Relaxed structures: Zr2Ni2In

In Zr2Ni2In, every Ni atom was replaced by Co or Au. Each began in the structure of Zr2Ni2In, and the atoms and the lattice relaxed within its symmetry.

Zr2Ni2In (P4/mbm), relaxed in BLYP (SIESTA):
{"group": "P4/mbm", "cell": {"a": 7.309, "c": 3.357}, "sites": [["In", "2a", 0, 0, 0], ["Ni", "4g", 0.1237, 0.6237, 0], ["Zr", "4h", 0.1671, 0.3329, 0.5]]}

Zr2Co2In (P4/mbm), relaxed in BLYP (SIESTA):
{"group": "P4/mbm", "cell": {"a": 7.336, "c": 3.288}, "sites": [["Co", "4g", 0.1264, 0.6264, 0], ["In", "2a", 0, 0, 0], ["Zr", "4h", 0.1664, 0.3336, 0.5]]}

Zr2Au2In (P4/mbm), unstable to distortion according to a learned potential, relaxed in BLYP (SIESTA):
{"group": "P4/mbm", "cell": {"a": 7.785, "c": 3.611}, "sites": [["Au", "4g", 0.129, 0.629, 0], ["In", "2a", 0, 0, 0], ["Zr", "4h", 0.171, 0.329, 0.5]]}

Zr2Au2In (P4/mbm), held on the lattice of Zr2Ni2In, relaxed in BLYP (SIESTA):
{"group": "P4/mbm", "cell": {"a": 7.309, "c": 3.357}, "sites": [["Au", "4g", 0.1295, 0.6295, 0], ["In", "2a", 0, 0, 0], ["Zr", "4h", 0.1719, 0.3281, 0.5]]}
